Relaxed structures from a DFT study of F on N's site in BN (F-43m)

They can include metastable forms, forms that only their symmetry keeps from distorting, and reference structures, such as a clean host or a free molecule. Many lattices were held, and may come from another functional.

A supercell with the defect (32 B, 1 F and 31 N atoms, charge +2), relaxed in r2SCAN:
64
Lattice="0 7.2267 0 -7.2267 0 0 0 0 7.2267" pbc="T T T"
B -3.604 0.006 0.004
B -1.814 1.803 0.004
B -7.221 3.622 0.004
B -5.424 5.413 0.004
F -6.325 0.903 0.904
N -2.711 0.902 0.904
N -4.521 2.706 0.898
N -0.901 2.706 0.911
N -6.324 4.516 0.904
N -2.711 4.516 0.904
N -4.521 6.326 0.911
N -0.901 6.326 0.898
B -1.814 0.006 1.801
B -3.604 1.802 1.8
B -5.424 3.622 1.801
B -1.822 3.631 1.817
B -7.221 5.413 1.801
B -3.596 5.404 1.817
B -0.14 1.949 1.947
B -5.277 7.085 1.948
N -4.521 0.896 2.708
N -0.901 0.909 2.708
N -6.331 2.706 2.708
N -2.717 2.708 2.71
N -4.518 4.51 2.71
N -0.904 4.522 2.71
N -6.318 6.326 2.708
N -2.705 6.323 2.71
B -7.221 0.006 3.62
B -5.424 1.802 3.62
B -1.822 1.819 3.629
B -3.612 3.615 3.613
B -0.01 3.631 3.629
B -5.408 5.404 3.629
B -1.806 5.42 3.613
B -3.596 7.216 3.629
N -6.324 0.902 4.518
N -2.711 0.902 4.518
N -4.518 2.708 4.512
N -0.904 2.708 4.524
N -6.324 4.516 4.518
N -2.711 4.516 4.518
N -4.518 6.323 4.524
N -0.904 6.323 4.512
B -5.424 0.006 5.411
B -7.221 1.803 5.411
B -3.596 1.819 5.403
B -5.408 3.631 5.403
B -1.806 3.615 5.418
B -3.612 5.42 5.418
B -0.01 5.405 5.403
B -1.822 7.216 5.403
N -4.521 0.909 6.328
N -0.901 0.896 6.328
N -6.318 2.706 6.328
N -2.705 2.708 6.325
N -4.518 4.522 6.325
N -0.904 4.51 6.325
N -6.331 6.326 6.328
N -2.717 6.323 6.325
B -5.277 1.949 7.084
B -0.14 7.086 7.084
B -3.596 3.631 7.214
B -1.822 5.405 7.215

A supercell with the defect (108 B, 1 F and 107 N atoms, charge +2), relaxed in r2SCAN:
216
Lattice="0 10.84 0 -10.84 0 0 0 0 10.84" pbc="T T T"
B -7.211 0.006 0.006
B -1.822 1.801 0.006
B -10.834 3.629 0.006
B -3.615 3.615 0
B -1.808 5.421 0
B -7.225 7.225 0
B -9.039 9.018 0.006
B -5.419 9.032 0
F -9.936 0.904 0.903
N -6.321 0.903 0.903
N -2.712 0.903 0.903
N -8.133 2.707 0.894
N -4.517 2.71 0.903
N -0.901 2.707 0.912
N -9.937 4.519 0.903
N -6.322 4.518 0.902
N -2.712 4.518 0.905
N -8.13 6.323 0.903
N -4.517 6.323 0.903
N -0.904 6.323 0.903
N -9.937 8.128 0.903
N -6.322 8.128 0.905
N -2.712 8.128 0.902
N -8.133 9.939 0.912
N -4.517 9.936 0.903
N -0.901 9.939 0.894
B -1.823 0.006 1.801
B -7.211 1.801 1.8
B -3.621 1.81 1.81
B -9.039 3.629 1.8
B -5.419 3.615 1.807
B -1.833 3.64 1.822
B -7.225 5.421 1.807
B -3.618 5.424 1.809
B -0.003 5.428 1.81
B -9.03 7.219 1.81
B -5.416 7.222 1.809
B -1.808 7.225 1.807
B -10.834 9.018 1.801
B -7.2 9.007 1.822
B -3.615 9.032 1.807
B -5.412 10.837 1.81
B -0.149 1.955 1.955
B -8.885 10.691 1.955
N -8.133 0.894 2.707
N -4.517 0.903 2.71
N -0.901 0.912 2.707
N -9.946 2.707 2.708
N -6.329 2.705 2.705
N -2.716 2.715 2.715
N -8.135 4.511 2.705
N -4.52 4.517 2.71
N -0.908 4.523 2.715
N -9.937 6.323 2.71
N -6.323 6.32 2.71
N -2.71 6.326 2.71
N -8.125 8.124 2.715
N -4.514 8.13 2.71
N -0.899 8.136 2.705
N -9.928 9.939 2.707
N -6.317 9.932 2.715
N -2.704 9.942 2.705
B -10.834 0.006 3.629
B -3.615 0 3.615
B -9.039 1.801 3.629
B -5.419 1.807 3.615
B -1.833 1.822 3.64
B -7.228 3.612 3.612
B -3.622 3.62 3.62
B -0.016 3.64 3.64
B -9.033 5.421 3.615
B -5.42 5.42 3.615
B -1.813 5.429 3.62
B -7.22 7.218 3.62
B -3.613 7.227 3.615
B 0 7.225 3.615
B -9.018 9.007 3.64
B -5.411 9.027 3.62
B -1.805 9.035 3.612
B -7.2 10.824 3.64
N -9.937 0.903 4.519
N -6.322 0.902 4.519
N -2.712 0.905 4.519
N -8.135 2.705 4.511
N -4.52 2.71 4.517
N -0.908 2.715 4.523
N -9.938 4.518 4.519
N -6.326 4.514 4.514
N -2.712 4.519 4.519
N -8.13 6.32 4.517
N -4.517 6.323 4.517
N -0.904 6.326 4.517
N -9.935 8.128 4.519
N -6.321 8.128 4.519
N -2.707 8.133 4.514
N -8.126 9.932 4.523
N -4.514 9.936 4.517
N -0.898 9.942 4.511
B -1.808 0 5.421
B -7.225 1.807 5.421
B -3.618 1.81 5.424
B -0.003 1.81 5.428
B -9.033 3.615 5.421
B -5.42 3.615 5.419
B -1.813 3.62 5.429
B -7.225 5.42 5.419
B -3.615 5.422 5.422
B -0.003 5.424 5.424
B -9.03 7.222 5.424
B -5.418 7.225 5.422
B -1.809 7.227 5.42
B -7.22 9.027 5.429
B -3.613 9.031 5.42
B 0 9.032 5.421
B -9.03 10.837 5.428
B -5.416 10.837 5.424
N -8.13 0.903 6.323
N -4.517 0.903 6.323
N -0.904 0.903 6.323
N -9.937 2.71 6.323
N -6.323 2.71 6.321
N -2.71 2.71 6.326
N -8.13 4.517 6.321
N -4.517 4.517 6.323
N -0.904 4.517 6.326
N -9.937 6.323 6.323
N -6.323 6.323 6.323
N -2.71 6.323 6.323
N -8.13 8.13 6.326
N -4.517 8.13 6.323
N -0.904 8.13 6.321
N -9.937 9.936 6.323
N -6.323 9.936 6.326
N -2.71 9.936 6.321
B -7.225 0 7.225
B -9.03 1.81 7.219
B -5.416 1.81 7.222
B -1.808 1.807 7.225
B -7.22 3.62 7.218
B -3.613 3.615 7.227
B 0 3.615 7.225
B -9.03 5.424 7.222
B -5.418 5.422 7.224
B -1.809 5.42 7.227
B -7.225 7.227 7.227
B -3.615 7.225 7.224
B -0.003 7.222 7.222
B -9.033 9.032 7.225
B -5.42 9.031 7.227
B -1.813 9.027 7.218
B -3.618 10.837 7.222
B -0.003 10.837 7.219
N -9.937 0.903 8.128
N -6.322 0.905 8.128
N -2.712 0.902 8.128
N -8.125 2.715 8.124
N -4.514 2.71 8.13
N -0.898 2.705 8.136
N -9.935 4.518 8.128
N -6.321 4.519 8.128
N -2.707 4.514 8.133
N -8.13 6.326 8.13
N -4.517 6.323 8.13
N -0.904 6.32 8.13
N -9.938 8.128 8.128
N -6.326 8.133 8.133
N -2.712 8.128 8.128
N -8.135 9.942 8.136
N -4.52 9.936 8.13
N -0.908 9.932 8.124
B -9.039 0.006 9.017
B -5.419 0 9.032
B -10.834 1.801 9.017
B -7.2 1.822 9.007
B -3.615 1.807 9.032
B -9.018 3.64 9.007
B -5.411 3.62 9.026
B -1.805 3.612 9.035
B -7.22 5.429 9.026
B -3.613 5.42 9.031
B 0 5.421 9.032
B -9.033 7.225 9.032
B -5.42 7.227 9.031
B -1.813 7.218 9.026
B -7.228 9.035 9.035
B -3.622 9.027 9.026
B -0.016 9.007 9.007
B -1.833 10.825 9.007
N -8.133 0.912 9.939
N -4.517 0.903 9.937
N -0.901 0.894 9.939
N -9.928 2.707 9.939
N -6.317 2.715 9.932
N -2.704 2.705 9.942
N -8.125 4.523 9.932
N -4.514 4.517 9.937
N -0.898 4.511 9.942
N -9.937 6.323 9.937
N -6.323 6.326 9.937
N -2.71 6.32 9.937
N -8.135 8.136 9.942
N -4.52 8.13 9.937
N -0.908 8.124 9.932
N -9.946 9.939 9.939
N -6.329 9.942 9.942
N -2.716 9.932 9.932
B -8.885 1.955 10.692
B -0.149 10.691 10.691
B -5.412 1.81 10.837
B -7.2 3.64 10.824
B -9.03 5.428 10.837
B -5.416 5.424 10.837
B -3.618 7.222 10.837
B -0.003 7.219 10.837
B -1.833 9.007 10.824
B -3.621 10.837 10.837

A supercell with the defect (32 B, 1 F and 31 N atoms, charge +2), relaxed in HSE06 with r2SCAN's correction to the forces for the k-mesh:
64
Lattice="0 7.1949 0 -7.1949 0 0 0 0 7.1949" pbc="T T T"
B -3.588 0.005 0.004
B -1.806 1.795 0.003
B -7.19 3.607 0.004
B -5.4 5.389 0.004
F -6.299 0.898 0.901
N -2.699 0.898 0.9
N -4.5 2.695 0.895
N -0.898 2.695 0.905
N -6.296 4.496 0.9
N -2.699 4.496 0.9
N -4.5 6.297 0.905
N -0.898 6.297 0.895
B -1.806 0.005 1.793
B -3.588 1.795 1.793
B -5.4 3.607 1.793
B -1.813 3.614 1.809
B -7.19 5.389 1.793
B -3.581 5.381 1.809
B -0.137 1.938 1.936
B -5.256 7.057 1.937
N -4.5 0.893 2.696
N -0.898 0.903 2.697
N -6.302 2.695 2.696
N -2.704 2.697 2.698
N -4.498 4.49 2.698
N -0.9 4.501 2.698
N -6.291 6.297 2.697
N -2.694 6.295 2.699
B -7.19 0.005 3.605
B -5.4 1.795 3.605
B -1.813 1.81 3.612
B -3.596 3.599 3.597
B -0.01 3.614 3.612
B -5.384 5.381 3.612
B -1.799 5.396 3.597
B -3.581 7.185 3.612
N -6.296 0.898 4.498
N -2.699 0.898 4.498
N -4.498 2.697 4.492
N -0.9 2.697 4.503
N -6.296 4.496 4.498
N -2.699 4.496 4.498
N -4.498 6.295 4.503
N -0.9 6.295 4.492
B -5.4 0.005 5.387
B -7.19 1.795 5.387
B -3.581 1.811 5.379
B -5.384 3.614 5.379
B -1.799 3.599 5.394
B -3.596 5.396 5.394
B -0.01 5.381 5.38
B -1.813 7.185 5.38
N -4.5 0.904 6.299
N -0.898 0.893 6.299
N -6.291 2.695 6.299
N -2.694 2.697 6.297
N -4.498 4.501 6.297
N -0.9 4.491 6.297
N -6.302 6.297 6.299
N -2.704 6.295 6.297
B -5.255 1.94 7.054
B -0.137 7.058 7.056
B -3.581 3.614 7.183
B -1.814 5.381 7.183

A supercell with the defect (32 B, 1 F and 31 N atoms, charge +2), relaxed in PBEsol with r2SCAN's correction to the forces for the k-mesh:
64
Lattice="0 7.2134 0 -7.2134 0 0 0 0 7.2134" pbc="T T T"
B -3.597 0.005 0.003
B -1.811 1.8 0.003
B -7.208 3.616 0.003
B -5.413 5.402 0.003
F -6.314 0.901 0.902
N -2.706 0.901 0.903
N -4.512 2.701 0.899
N -0.9 2.701 0.907
N -6.313 4.507 0.903
N -2.706 4.507 0.903
N -4.512 6.313 0.907
N -0.9 6.313 0.899
B -1.811 0.005 1.798
B -3.597 1.8 1.798
B -5.413 3.616 1.798
B -1.818 3.623 1.813
B -7.208 5.402 1.798
B -3.59 5.395 1.813
B -0.137 1.942 1.94
B -5.271 7.076 1.941
N -4.512 0.897 2.703
N -0.9 0.904 2.704
N -6.317 2.701 2.703
N -2.711 2.703 2.705
N -4.51 4.502 2.705
N -0.902 4.512 2.706
N -6.309 6.313 2.704
N -2.701 6.311 2.706
B -7.208 0.005 3.615
B -5.413 1.8 3.614
B -1.818 1.816 3.621
B -3.605 3.609 3.606
B -0.01 3.623 3.621
B -5.398 5.395 3.621
B -1.803 5.41 3.607
B -3.59 7.203 3.621
N -6.313 0.901 4.509
N -2.706 0.901 4.509
N -4.51 2.703 4.504
N -0.902 2.703 4.514
N -6.313 4.507 4.509
N -2.706 4.507 4.509
N -4.51 6.311 4.515
N -0.902 6.311 4.504
B -5.413 0.005 5.4
B -7.208 1.8 5.4
B -3.59 1.816 5.393
B -5.398 3.624 5.393
B -1.803 3.609 5.408
B -3.605 5.41 5.408
B -0.01 5.396 5.394
B -1.818 7.203 5.394
N -4.512 0.905 6.315
N -0.9 0.897 6.315
N -6.309 2.702 6.315
N -2.701 2.704 6.313
N -4.51 4.513 6.313
N -0.902 4.502 6.313
N -6.317 6.313 6.315
N -2.711 6.311 6.313
B -5.27 1.943 7.073
B -0.137 7.077 7.075
B -3.59 3.624 7.201
B -1.818 5.396 7.201
